Computed properties of RbAu3PBr (P3m1)

RbAu3PBr was built from CsAu3NI (P3m1; itself made from CsCu3S2 by substitution) by replacing Cs by Rb, then replacing N by P, then replacing I by Br.

Method
VASP relaxed the cell in PBEsol, with PBE PAW potentials (P, Br, Rb_sv, Au), a 450 eV cutoff, Gaussian smearing of 0.02 eV. That geometry also served for the hybrid HSE06@PBE (GPAW). A copy was also relaxed with the machine-learned potential SevenNet-l3i5 and PBE (GPAW).

Computing times, on virtual CPUs of a shared server
Method | k-points | One run
PBEsol (VASP) | 5×5×4 | not given
PBE (GPAW) | 5×5×4 | 62 s on 2 CPUs
TPSS (Quantum ESPRESSO) | 5×5×4 | not given
HSE06@PBE (GPAW) | 3×3×3 | 89 s on 2 CPUs
SevenNet-l3i5 | n/a | under 1 s on 1 CPU
One run is the wall time to compute the 6-atom cell from scratch, at fixed geometry with those k-points, plus any analysis of its bands, orbitals and charges, which differs between methods.

The HSE06@PBE k-mesh misses a band edge, which was reached by a step of 0.11 eV along the PBEsol bands. The formation energy's elemental references include the Br2 molecule and orthorhombic P.

Structure
data_RbAu3PBr
_symmetry_space_group_name_H-M 'P3m1'
_symmetry_Int_Tables_number 156
_cell_length_a 5.862
_cell_length_b 5.862
_cell_length_c 5.689
_cell_angle_alpha 90
_cell_angle_beta 90
_cell_angle_gamma 120
loop_
_atom_site_label
_atom_site_fract_x
_atom_site_fract_y
_atom_site_fract_z
P1 0.3333 0.6667 0.7141
Br1 0 0 0.3513
Rb1 0.6667 0.3333 0.5102
Au1 0.161 0.322 0.9748

Stability
At 0 K, PBEsol finds no imaginary vibration at the zone centre.

Properties
Property | Method and value
Band gap (eV) | PBEsol gives 0.10, HSE06@PBE gives 0.53, PBE gives 0.37
Formation energy (eV/atom) | PBEsol gives −0.289, SevenNet-l3i5 gives −0.385, PBE gives −0.356
Volume per atom (Å³) | PBEsol gives 28.22, SevenNet-l3i5 gives 31.59, PBE gives 32.51
Bulk modulus (GPa) | PBEsol gives 16, SevenNet-l3i5 gives 13
Harmonic-mean electron mass (m_e) | PBE gives 0.139
Harmonic-mean hole mass (m_e) | PBE gives 0.35
Shear modulus (GPa) | PBEsol gives 8, SevenNet-l3i5 gives 6